Computed properties of La2V2O7 (Fd-3m)

This crystal was derived from Nd2V2O7 (Fd-3m) by replacing Nd by La.

How was it computed?
We optimised the atoms and lattice with plane-wave PBEsol in VASP, keeping the symmetry. For comparison we relaxed it with the machine-learned potential PET-OMat-S.

Computing times, on virtual CPUs of a shared server
Method | k-points | Work | Runs | Total CPU time
PBEsol (VASP) | 5×5×5 | 3 cells of 22 atoms, relaxed | 23 | 12 h
PET-OMat-S | n/a | 3 cells of 22 atoms, relaxed, some with phonons and elastic constants | 32 | 0.3 min
This crystal was computed as one of a series. A total includes any relaxation, mostly from another method's geometry, and further runs for band edges, spin states, other properties or references, whose cells and meshes can differ.

PBEsol often misses the gap of magnetic compounds like this one. The spins were started parallel, and another order may lie lower.

Where are the atoms?
{"space_group": "Fd-3m (No. 227, origin choice 1)", "abc_angstrom": [10.267, 10.267, 10.267], "angles": [90, 90, 90], "sites": [["O", "48f", 0, 0, 0.3044], ["O", "8a", 0, 0, 0], ["V", "16d", 0.125, 0.125, 0.625], ["La", "16c", 0.125, 0.125, 0.125]]}

What does the calculation predict?
Method | Formation energy (eV/atom) | Spin moment per atom (μB) | Volume per atom (Å³) | Bulk modulus (GPa)
PBEsol | −2.974 | 0.18 | 12.30 | n/a
PET-OMat-S | n/a | n/a | 12.94 | 168

It has no band gap in PBEsol, and the states at the Fermi level are mainly V d.

What is known of its stability?
At 0 K, PET-OMat-S finds it unstable, with imaginary vibration at the zone centre (down to 237i cm⁻¹).